Relaxed structures: InAl5N6

In InAl5N6, one N atom in 24 (site 4 of 6) was replaced by C, O or Si. All runs used one cell of 48 atoms, in which the atoms and the lattice relaxed.

C substituting for N (site 4 of 6) in InAl5N6 (P3m1), 1 in 24, spin-polarized, relaxed in r2SCAN (VASP):
{"group": "P3m1", "cell": {"a": 6.345, "c": 15.525}, "sites": [["Al", "1a", 0, 0, 0.3383], ["Al", "1a", 0, 0, 0.6586], ["Al", "1c", "2/3", "1/3", 0.1806], ["Al", "1c", "2/3", "1/3", 0.5008], ["Al", "1c", "2/3", "1/3", 0.82], ["Al", "3d", 0.0012, 0.5006, 0.3408], ["Al", "3d", 0.1662, 0.3325, 0.8189], ["Al", "3d", 0.1672, 0.3345, 0.1799], ["Al", "3d", 0.1689, 0.3378, 0.5031], ["Al", "3d", 0.5002, 0.0004, 0.6617], ["C", "1a", 0, 0, 0.4629], ["In", "1a", 0, 0, 0.0024], ["In", "3d", 0.0002, 0.5001, 0.0019], ["N", "1a", 0, 0, 0.1428], ["N", "1a", 0, 0, 0.782], ["N", "1c", "2/3", "1/3", 0.3027], ["N", "1c", "2/3", "1/3", 0.6235], ["N", "1c", "2/3", "1/3", 0.9408], ["N", "3d", 0.0004, 0.5002, 0.4632], ["N", "3d", 0.1664, 0.3328, 0.9403], ["N", "3d", 0.1681, 0.3363, 0.3006], ["N", "3d", 0.1685, 0.3371, 0.6254], ["N", "3d", 0.5003, 0.0006, 0.1422], ["N", "3d", 0.5004, 0.0008, 0.7837]]}

C substituting for N (site 4 of 6) in InAl5N6 (P3m1), 1 in 24, spin-polarized, relaxed in PBEsol (VASP):
{"group": "P3m1", "cell": {"a": 6.355, "c": 15.529}, "sites": [["Al", "1a", 0, 0, 0.3383], ["Al", "1a", 0, 0, 0.6583], ["Al", "1c", "2/3", "1/3", 0.1802], ["Al", "1c", "2/3", "1/3", 0.5007], ["Al", "1c", "2/3", "1/3", 0.8201], ["Al", "3d", 0.0013, 0.5006, 0.3405], ["Al", "3d", 0.1662, 0.3324, 0.819], ["Al", "3d", 0.1673, 0.3345, 0.1794], ["Al", "3d", 0.1688, 0.3377, 0.5029], ["Al", "3d", 0.5002, 0.0004, 0.6617], ["C", "1a", 0, 0, 0.4631], ["In", "1a", 0, 0, 0.0026], ["In", "3d", 0.0002, 0.5001, 0.0021], ["N", "1a", 0, 0, 0.1425], ["N", "1a", 0, 0, 0.7822], ["N", "1c", "2/3", "1/3", 0.3025], ["N", "1c", "2/3", "1/3", 0.6237], ["N", "1c", "2/3", "1/3", 0.9414], ["N", "3d", 0.0003, 0.5001, 0.4632], ["N", "3d", 0.1664, 0.3328, 0.9408], ["N", "3d", 0.1681, 0.3362, 0.3004], ["N", "3d", 0.1686, 0.3372, 0.6256], ["N", "3d", 0.5003, 0.0006, 0.1418], ["N", "3d", 0.5004, 0.0008, 0.784]]}

O substituting for N (site 4 of 6) in InAl5N6 (P3m1), 1 in 24, relaxed in r2SCAN (VASP):
{"group": "P3m1", "cell": {"a": 6.337, "c": 15.536}, "sites": [["Al", "1a", 0, 0, 0.3337], ["Al", "1a", 0, 0, 0.6609], ["Al", "1c", "2/3", "1/3", 0.1815], ["Al", "1c", "2/3", "1/3", 0.5004], ["Al", "1c", "2/3", "1/3", 0.8199], ["Al", "3d", 0.1668, 0.3336, 0.8205], ["Al", "3d", 0.1671, 0.3342, 0.1816], ["Al", "3d", 0.1717, 0.3435, 0.4999], ["Al", "3d", 0.5006, 0.0011, 0.6601], ["Al", "3d", 0.5008, 0.0015, 0.3391], ["In", "1a", 0, 0, 0.0028], ["In", "3d", 0.5003, 0.0006, 0.0026], ["N", "1a", 0, 0, 0.1505], ["N", "1a", 0, 0, 0.7806], ["N", "1c", "2/3", "1/3", 0.3053], ["N", "1c", "2/3", "1/3", 0.6209], ["N", "1c", "2/3", "1/3", 0.9388], ["N", "3d", 0.0004, 0.5002, 0.1491], ["N", "3d", 0.0006, 0.5003, 0.7802], ["N", "3d", 0.1656, 0.3313, 0.6195], ["N", "3d", 0.1664, 0.3328, 0.3068], ["N", "3d", 0.1667, 0.3335, 0.9396], ["N", "3d", 0.5005, 0.001, 0.4621], ["O", "1a", 0, 0, 0.461]]}

O substituting for N (site 4 of 6) in InAl5N6 (P3m1), 1 in 24, relaxed in PBEsol (VASP):
{"group": "P3m1", "cell": {"a": 6.352, "c": 15.522}, "sites": [["Al", "1a", 0, 0, 0.3334], ["Al", "1a", 0, 0, 0.6611], ["Al", "1c", "2/3", "1/3", 0.1806], ["Al", "1c", "2/3", "1/3", 0.5003], ["Al", "1c", "2/3", "1/3", 0.8205], ["Al", "3d", 0.1668, 0.3336, 0.821], ["Al", "3d", 0.1672, 0.3343, 0.1807], ["Al", "3d", 0.1715, 0.3431, 0.4998], ["Al", "3d", 0.5005, 0.001, 0.6603], ["Al", "3d", 0.5007, 0.0015, 0.3387], ["In", "1a", 0, 0, 0.0032], ["In", "3d", 0.5002, 0.0005, 0.0029], ["N", "1a", 0, 0, 0.1491], ["N", "1a", 0, 0, 0.7815], ["N", "1c", "2/3", "1/3", 0.3046], ["N", "1c", "2/3", "1/3", 0.6214], ["N", "1c", "2/3", "1/3", 0.9401], ["N", "3d", 0.0003, 0.5001, 0.1478], ["N", "3d", 0.0005, 0.5003, 0.7811], ["N", "3d", 0.1657, 0.3315, 0.62], ["N", "3d", 0.1665, 0.3331, 0.306], ["N", "3d", 0.1667, 0.3333, 0.9408], ["N", "3d", 0.5006, 0.0011, 0.462], ["O", "1a", 0, 0, 0.4608]]}

Si substituting for N (site 4 of 6) in InAl5N6 (P3m1), 1 in 24, relaxed in r2SCAN (VASP):
{"group": "P3m1", "cell": {"a": 6.405, "c": 15.704}, "sites": [["Al", "1a", 0, 0, 0.3095], ["Al", "1a", 0, 0, 0.6604], ["Al", "1c", "2/3", "1/3", 0.1786], ["Al", "1c", "2/3", "1/3", 0.5028], ["Al", "1c", "2/3", "1/3", 0.8238], ["Al", "3d", 0.0036, 0.5018, 0.339], ["Al", "3d", 0.1655, 0.331, 0.822], ["Al", "3d", 0.1715, 0.343, 0.1748], ["Al", "3d", 0.1838, 0.3675, 0.5116], ["Al", "3d", 0.5011, 0.0022, 0.6679], ["In", "1a", 0, 0, 0.0028], ["In", "3d", 0.5002, 0.0004, 0.9993], ["N", "1a", 0, 0, 0.1453], ["N", "1a", 0, 0, 0.783], ["N", "1c", "2/3", "1/3", 0.3022], ["N", "1c", "2/3", "1/3", 0.626], ["N", "1c", "2/3", "1/3", 0.9415], ["N", "3d", 0.0022, 0.5011, 0.464], ["N", "3d", 0.1652, 0.3304, 0.9414], ["N", "3d", 0.1715, 0.343, 0.6311], ["N", "3d", 0.173, 0.346, 0.2935], ["N", "3d", 0.5009, 0.0018, 0.7873], ["N", "3d", 0.5013, 0.0025, 0.1385], ["Si", "1a", 0, 0, 0.4526]]}

Si substituting for N (site 4 of 6) in InAl5N6 (P3m1), 1 in 24, relaxed in PBEsol (VASP):
{"group": "P3m1", "cell": {"a": 6.413, "c": 15.709}, "sites": [["Al", "1a", 0, 0, 0.308], ["Al", "1a", 0, 0, 0.6601], ["Al", "1c", "2/3", "1/3", 0.1782], ["Al", "1c", "2/3", "1/3", 0.5028], ["Al", "1c", "2/3", "1/3", 0.8241], ["Al", "3d", 0.0035, 0.5017, 0.339], ["Al", "3d", 0.1654, 0.3308, 0.8221], ["Al", "3d", 0.1719, 0.3437, 0.1741], ["Al", "3d", 0.1837, 0.3674, 0.5117], ["Al", "3d", 0.5012, 0.0024, 0.6681], ["In", "1a", 0, 0, 0.0032], ["In", "3d", 0.5002, 0.0004, 0.9994], ["N", "1a", 0, 0, 0.1454], ["N", "1a", 0, 0, 0.7831], ["N", "1c", "2/3", "1/3", 0.3021], ["N", "1c", "2/3", "1/3", 0.6263], ["N", "1c", "2/3", "1/3", 0.9422], ["N", "3d", 0.0018, 0.5009, 0.464], ["N", "3d", 0.1651, 0.3301, 0.942], ["N", "3d", 0.1715, 0.343, 0.6316], ["N", "3d", 0.1732, 0.3465, 0.2932], ["N", "3d", 0.5009, 0.0018, 0.7879], ["N", "3d", 0.5015, 0.0029, 0.1379], ["Si", "1a", 0, 0, 0.4516]]}
